Relaxed structures: PtNi3Si4

The amount of Al in PtNi3Si4 was varied, by putting it in place of one Si atom (next to 6 Ni, 1 Pt and 6 Si) in cells of 32, 16 and 8 atoms. In each cell the atoms and the lattice relaxed.

PtNi3Si4 (R3), relaxed in revTPSS (VASP):
{"group": "R3", "cell": {"a": 6.474, "c": 7.891}, "sites": [["Ni", "9b", 0.0981, 0.7052, 0.053], ["Pt", "3a", 0, 0, 0.852], ["Si", "3a", 0, 0, 0.1707], ["Si", "9b", 0.0245, 0.2627, 0.6061]]}

Al substituting for Si (next to 6 Ni, 1 Pt and 6 Si) in PtNi3Si4 (R3), 6.25% Al, relaxed in PBE (VASP):
{"group": "R3", "cell": {"a": 13.087, "c": 8.046}, "sites": [["Al", "3a", 0, 0, 0.8349], ["Ni", "9b", 0.0508, 0.6964, 0.945], ["Ni", "9b", 0.0544, 0.2056, 0.9517], ["Ni", "9b", 0.1367, 0.0201, 0.6056], ["Ni", "9b", 0.1459, 0.4492, 0.9467], ["Pt", "3a", 0, 0, 0.153], ["Pt", "9b", 0.1674, 0.8309, 0.483], ["Si", "9b", 0.0138, 0.3823, 0.3943], ["Si", "9b", 0.0138, 0.8801, 0.3918], ["Si", "9b", 0.0378, 0.8239, 0.7276], ["Si", "9b", 0.1662, 0.8304, 0.1655], ["Si", "9b", 0.1798, 0.713, 0.7263]]}

Al substituting for Si (next to 6 Ni, 1 Pt and 6 Si) in PtNi3Si4 (R3), 12.5% Al, relaxed in PBE (VASP):
{"group": "R3", "cell": {"a": 6.524, "c": 16.203}, "sites": [["Al", "3a", 0, 0, 0.5814], ["Ni", "9b", 0.0294, 0.2597, 0.1906], ["Ni", "9b", 0.0443, 0.2707, 0.698], ["Pt", "3a", 0, 0, 0.4204], ["Pt", "3a", 0, 0, 0.928], ["Si", "3a", 0, 0, 0.0824], ["Si", "9b", 0.0897, 0.6827, 0.9684], ["Si", "9b", 0.0987, 0.7005, 0.4723]]}

Al substituting for Si (next to 6 Ni, 1 Pt and 6 Si) in PtNi3Si4 (R3), 25% Al, relaxed in PBE (VASP):
{"group": "R3", "cell": {"a": 6.502, "c": 8.174}, "sites": [["Al", "3a", 0, 0, 0.8392], ["Ni", "9b", 0.0313, 0.7699, 0.6101], ["Pt", "3a", 0, 0, 0.1537], ["Si", "9b", 0.0915, 0.4003, 0.059]]}

Al substituting for Si (next to 6 Ni, 1 Pt and 6 Si) in PtNi3Si4 (R3), 25% Al, relaxed in PBEsol (GPAW):
{"group": "R3", "cell": {"a": 6.441, "c": 8.109}, "sites": [["Al", "3a", 0, 0, 0.839], ["Ni", "9b", 0.0312, 0.7695, 0.6103], ["Pt", "3a", 0, 0, 0.1535], ["Si", "9b", 0.092, 0.4006, 0.0589]]}

Al substituting for Si (next to 6 Ni, 1 Pt and 6 Si) in PtNi3Si4 (R3), 25% Al, relaxed in revTPSS (VASP):
{"group": "R3", "cell": {"a": 6.415, "c": 8.088}, "sites": [["Al", "3a", 0, 0, 0.8388], ["Ni", "9b", 0.0309, 0.7687, 0.6107], ["Pt", "3a", 0, 0, 0.153], ["Si", "9b", 0.0929, 0.4011, 0.0587]]}
